Relaxed structures: Ge2Sc2Te5

One point defect at a time was put into Ge2Sc2Te5: Te interstitial; H interstitial. The perfect cell has 36 atoms. Its lattice was held, and the atoms relaxed.

A neutral Te interstitial in Ge2Sc2Te5 (P-3m1), 36-atom cell, spin-polarized, relaxed in rVV10:
{"group": "P-3m1", "cell": {"a": 8.47, "c": 17.246}, "sites": [["Ge", "2d", "1/3", "2/3", 0.8956], ["Ge", "6i", 0.1683, 0.3366, 0.0992], ["Sc", "2c", 0, 0, 0.3301], ["Sc", "6i", 0.013, 0.5065, 0.6914], ["Te", "1a", 0, 0, 0], ["Te", "1b", 0, 0, 0.5], ["Te", "2d", "1/3", "2/3", 0.2022], ["Te", "2d", "1/3", "2/3", 0.5963], ["Te", "3e", 0, 0.5, 0], ["Te", "6i", 0.1621, 0.3242, 0.7944], ["Te", "6i", 0.1841, 0.3682, 0.3984]]}

A neutral H interstitial in Ge2Sc2Te5 (P-3m1), 36-atom cell, spin-polarized, relaxed in rVV10:
{"group": "P-3m1", "cell": {"a": 8.47, "c": 17.246}, "sites": [["Ge", "2d", "1/3", "2/3", 0.8962], ["Ge", "6i", 0.1667, 0.3334, 0.1023], ["H", "1b", 0, 0, 0.5], ["Sc", "2c", 0, 0, 0.3249], ["Sc", "6i", 0.0009, 0.5004, 0.6823], ["Te", "1a", 0, 0, 0], ["Te", "2d", "1/3", "2/3", 0.2069], ["Te", "2d", "1/3", "2/3", 0.5947], ["Te", "3e", 0, 0.5, 0], ["Te", "6i", 0.1655, 0.3309, 0.7918], ["Te", "6i", 0.1698, 0.3395, 0.4065]]}
